Crystal record: CsRhSe2 (R-3m)

The starting structure is a calculated one from the Alexandria database (agm002315247).

We optimised the atoms and lattice with plane-wave r2SCAN in VASP, keeping the symmetry. We then ran the hybrid HSE06 (VASP) on the result.

Computing times, on virtual CPUs of a shared AMD EPYC server
Method | k-points | One run
r2SCAN (VASP) | 9×9×9 | not given
revTPSS (VASP) | 9×9×9 | not given
DD-r2SCANH (VASP) | 5×5×5 | not given
HSE06 (VASP) | 5×5×5 | not given
PBEsol+DMFT (w2dynamics) | 10×10×10 | 6.9 min on 8 CPUs
One run is the wall time to compute the 4-atom cell from scratch, at fixed geometry with those k-points, plus any analysis of its bands, orbitals and charges, which differs between methods. One run of DD-r2SCANH (VASP) leaves out the run for its permittivity. DMFT's k-points and times are for primitive cells, which can have fewer atoms, and one run covers its bands and all the iterations of its loop.

For the thermal conductivity, force constants were fitted to randomly displaced supercells, with k-meshes of their own, for the phonons' Boltzmann equation with three-phonon, four-phonon and isotope scattering. The crystal is perfect, ordered and at its 0 K volume, and conduction and scattering by electrons are left out. With r2SCAN or PBEsol, half of about 90 measured crystals came within a fifth and nine in ten within a factor of 2, not counting the softest and most anharmonic, for which no value is given. Where no program gave Born charges under r2SCAN, PBEsol's were used, which in eleven tests changed a value by up to 4%. A learned potential lacks long-range dipole forces, and is typically 10 to 25% from DFT.

The crystal is trigonal (R-3m). Its primitive cell in JSON:
{"lattice_angstrom": [[-1.9583, 3.3919, 0.0], [1.9583, 3.3919, 0.0], [-1.9583, -1.1306, -7.709]], "species": ["Se", "Se", "Rh", "Cs"], "fractional": [[0.2176, 0.5648, 0.3472], [0.7824, 0.4352, 0.6528], [0.5, 0.0, 0.5], [0.0, 0.0, 0.0]]}

At 0 K, r2SCAN finds no imaginary vibration at the zone centre.

Band gap (eV): r2SCAN gives 1.04, HSE06 gives 1.76
Formation energy (eV/atom): r2SCAN gives −0.818
Volume per atom (Å³): r2SCAN gives 25.60
Mean lattice thermal conductivity at 300 K (W/(m K)): r2SCAN gives 3.93

In r2SCAN the gap is indirect; the valence edge is mainly Rh d and Se p. The machine-learned potential PET-OMat-S disagrees on the mean lattice thermal conductivity at 300 K, giving 2.49 W/(m K). Dynamical mean-field theory (PBEsol+DMFT in w2dynamics; U = 4.5 eV and J = 0.67 eV on Rh d; a static U of 3 eV on Se p) describes the paramagnet at 600 K. Such results depend on U and J, and a gap is typically 0.6 eV off. The paramagnet is an insulator, whose states are 41% Rh d just below the gap and 46% just above. It has a gap of about 1.2 eV and no large unscreened d moment.